Computed properties of MnAg4ZnAl2 (P4/mmm)

This crystal was modelled from MnCu4ZnAl2 (P4/mmm) by replacing Cu by Ag.

The geometry is from PBEsol (VASP, 500 eV cutoff) under symmetry constraints. Single-point runs followed with r2SCAN (GPAW). Values from the machine-learned potential PET-OMat-S follow a separate relaxation.

Computing times, on virtual CPUs of a shared Intel Xeon server
Method | k-points | One run
PBEsol (VASP) | 9×9×6 | not given
r2SCAN (GPAW) | 9×9×6 | 13 min on 8 CPUs
MS0 (VASP) | 9×9×6 | not given
PET-OMat-S | n/a | under 1 s on 1 CPU
PBEsol+DMFT (w2dynamics) | 8×8×6 | not given
One run is the wall time to compute the 8-atom cell from scratch, at fixed geometry with those k-points, plus any analysis of its bands, orbitals and charges, which differs between methods. DMFT's k-points and times are for primitive cells, which can have fewer atoms, and one run covers its bands and all the iterations of its loop.

The formation energy's elemental references include antiferromagnetic fcc Mn. The density of states is a broadened average over interpolated bands, and can be 20% or more from the value at the Fermi level itself. Bulk MnAg4ZnAl2 (MnAg4ZnAl2) was computed with parallel spins. At its relaxed geometry under PBEsol, one antiparallel start ends about 100 meV per magnetic atom higher, and no other order was tried. The k-mesh alone can make changes of about 3% in the density of states, so its trend here is hardly resolved.

Property | PBEsol | PET-OMat-S | r2SCAN
Formation energy (eV/atom) | −0.010 | −0.021 | n/a
Spin moment per atom (μB) | 0.44 | n/a | 0.48
Volume per atom (Å³) | 15.51 | 16.31 | n/a
Bulk modulus (GPa) | n/a | 93 | n/a
Density of states within 0.4 eV of E_F (states/eV per atom) | 0.37 | n/a | 0.31

It has no band gap in PBEsol, and the states at the Fermi level are mainly Mn d and Ag d. Dynamical mean-field theory (PBEsol+DMFT in w2dynamics; U = 6 eV and J = 0.76 eV on Mn d) describes the paramagnet at 600 K. Such results depend on U and J. The paramagnet is a bad metal, in which d electrons of Mn scatter too strongly to form quasiparticles, so it has no mass enhancement. It has unscreened d moments of up to 3.5 μB.

At 0 K, PET-OMat-S finds a vibration that is very soft or unstable.

The crystal is tetragonal (P4/mmm). Its primitive cell in fractional coordinates:
a, b, c = 4.129, 4.129, 7.276 Å; α, β, γ = 90°, 90°, 90°
Al 0 0 0.5
Al 0.5 0.5 0
Mn 0 0 0
Ag 0 0.5 0.2534
Ag 0 0.5 0.7466
Ag 0.5 0 0.2534
Ag 0.5 0 0.7466
Zn 0.5 0.5 0.5